Relaxed structures: Mg2PdGa3

Films of Mg2PdGa3 with (10-10) faces were cut to different thicknesses. Each has the bulk's composition, and bare surfaces. Indices refer to the conventional cell of the ordered crystal (P63/mmc). The in-plane lattice was held at the bulk's, and all atoms relaxed.

Mg2PdGa3 (P63/mmc), relaxed in PBEsol:
{"group": "P6_3/mmc", "cell": {"a": 5.223, "c": 8.473}, "sites": [["Ga", "6h", 0.1693, 0.3386, 0.75], ["Mg", "4f", "1/3", "2/3", 0.0599], ["Pd", "2a", 0, 0, 0]]}

The (10-10) surface of Mg2PdGa3 (P63/mmc), 4.5 Å film, relaxed in r2SCAN:
12
Lattice="5.2294 0 0 0 8.4968 0 0 0 16.0631" pbc="T T F"
Ga 2.615 2.124 6.278
Mg 0 0.514 6.624
Mg 0 3.734 6.624
Ga 1.275 6.373 7.345
Ga 3.954 6.373 7.345
Pd 2.615 0 8.032
Pd 2.615 4.248 8.032
Ga 1.275 2.124 8.718
Ga 3.954 2.124 8.718
Mg 0 4.762 9.439
Mg 0 7.983 9.439
Ga 2.615 6.373 9.785

The (10-10) surface of Mg2PdGa3 (P63/mmc), 4.5 Å film, relaxed in PBEsol:
12
Lattice="5.2232 0 0 0 8.4726 0 0 0 16.0631" pbc="T T F"
Ga 2.612 2.118 6.286
Mg 0 0.514 6.619
Mg 0 3.723 6.619
Ga 1.276 6.354 7.322
Ga 3.947 6.354 7.322
Pd 2.612 0 8.032
Pd 2.612 4.236 8.032
Ga 1.276 2.118 8.741
Ga 3.947 2.118 8.741
Mg 0 4.75 9.444
Mg 0 7.959 9.444
Ga 2.612 6.354 9.777

The (10-10) surface of Mg2PdGa3 (P63/mmc), 9.0 Å film, relaxed in r2SCAN:
24
Lattice="5.2294 0 0 0 8.4968 0 0 0 20.5866" pbc="T T F"
Ga 2.615 2.124 6.26
Mg 0 0.504 6.682
Mg 0 3.745 6.682
Ga 1.27 6.373 7.235
Ga 3.96 6.373 7.235
Pd 2.615 4.284 8.094
Pd 2.615 8.461 8.094
Ga 1.307 2.124 8.707
Ga 3.923 2.124 8.707
Mg 0 4.779 9.595
Ga 2.615 6.373 9.613
Mg 0 7.966 9.595
Mg 2.615 0.531 10.992
Ga 0 2.124 10.974
Mg 2.615 3.718 10.992
Ga 1.308 6.373 11.879
Ga 3.921 6.373 11.879
Pd 0 0.035 12.493
Pd 0 4.213 12.493
Ga 1.345 2.124 13.351
Ga 3.884 2.124 13.351
Mg 2.615 4.752 13.905
Mg 2.615 7.993 13.905
Ga 0 6.373 14.327

The (10-10) surface of Mg2PdGa3 (P63/mmc), 9.0 Å film, relaxed in PBEsol:
24
Lattice="5.2232 0 0 0 8.4726 0 0 0 20.5866" pbc="T T F"
Ga 2.612 2.118 6.241
Mg 0 0.499 6.67
Mg 0 3.738 6.67
Ga 1.27 6.354 7.239
Ga 3.954 6.354 7.239
Pd 2.612 4.272 8.106
Pd 2.612 8.436 8.106
Ga 1.306 2.118 8.699
Ga 3.917 2.118 8.699
Mg 0 4.765 9.596
Ga 2.612 6.354 9.622
Mg 0 7.944 9.596
Mg 2.612 0.529 10.991
Ga 0 2.118 10.964
Mg 2.612 3.707 10.991
Ga 1.306 6.354 11.888
Ga 3.918 6.354 11.888
Pd 0 0.036 12.481
Pd 0 4.2 12.481
Ga 1.342 2.118 13.347
Ga 3.881 2.118 13.347
Mg 2.612 4.735 13.917
Mg 2.612 7.974 13.917
Ga 0 6.354 14.346

The (10-10) surface of Mg2PdGa3 (P63/mmc), 13.6 Å film, relaxed in r2SCAN:
36
Lattice="5.2294 0 0 0 8.4968 0 0 0 25.1101" pbc="T T F"
Ga 2.615 2.124 6.233
Mg 0 0.507 6.673
Mg 0 3.741 6.673
Ga 1.274 6.373 7.22
Ga 3.955 6.373 7.22
Pd 2.615 4.282 8.097
Pd 2.615 8.463 8.097
Ga 1.308 2.124 8.702
Ga 3.921 2.124 8.702
Mg 0 4.764 9.579
Ga 2.615 6.373 9.58
Mg 0 7.981 9.579
Mg 2.615 0.501 11.027
Ga 0 2.124 10.962
Mg 2.615 3.747 11.027
Ga 1.335 6.373 11.843
Ga 3.894 6.373 11.843
Pd 0 0 12.555
Pd 0 4.248 12.555
Ga 1.335 2.124 13.267
Ga 3.894 2.124 13.267
Mg 2.615 4.75 14.083
Ga 0 6.373 14.148
Mg 2.615 7.996 14.083
Mg 0 0.516 15.531
Ga 2.615 2.124 15.53
Mg 0 3.733 15.531
Ga 1.308 6.373 16.408
Ga 3.921 6.373 16.408
Pd 2.615 0.034 17.013
Pd 2.615 4.215 17.013
Ga 1.274 2.124 17.89
Ga 3.955 2.124 17.89
Mg 0 4.756 18.437
Mg 0 7.99 18.437
Ga 2.615 6.373 18.877

The (10-10) surface of Mg2PdGa3 (P63/mmc), 13.6 Å film, relaxed in PBEsol:
36
Lattice="5.2232 0 0 0 8.4726 0 0 0 25.1101" pbc="T T F"
Ga 2.612 2.118 6.225
Mg 0 0.497 6.678
Mg 0 3.739 6.678
Ga 1.274 6.354 7.226
Ga 3.949 6.354 7.226
Pd 2.612 4.27 8.112
Pd 2.612 8.439 8.112
Ga 1.306 2.118 8.703
Ga 3.917 2.118 8.703
Mg 0 4.753 9.586
Ga 2.612 6.354 9.589
Mg 0 7.956 9.586
Mg 2.612 0.501 11.031
Ga 0 2.118 10.963
Mg 2.612 3.735 11.031
Ga 1.332 6.354 11.846
Ga 3.892 6.354 11.846
Pd 0 0 12.555
Pd 0 4.236 12.555
Ga 1.332 2.118 13.264
Ga 3.892 2.118 13.264
Mg 2.612 4.738 14.079
Ga 0 6.354 14.147
Mg 2.612 7.971 14.079
Mg 0 0.517 15.524
Ga 2.612 2.118 15.522
Mg 0 3.72 15.524
Ga 1.306 6.354 16.407
Ga 3.917 6.354 16.407
Pd 2.612 0.034 16.998
Pd 2.612 4.202 16.998
Ga 1.274 2.118 17.884
Ga 3.949 2.118 17.884
Mg 0 4.733 18.432
Mg 0 7.975 18.432
Ga 2.612 6.354 18.885
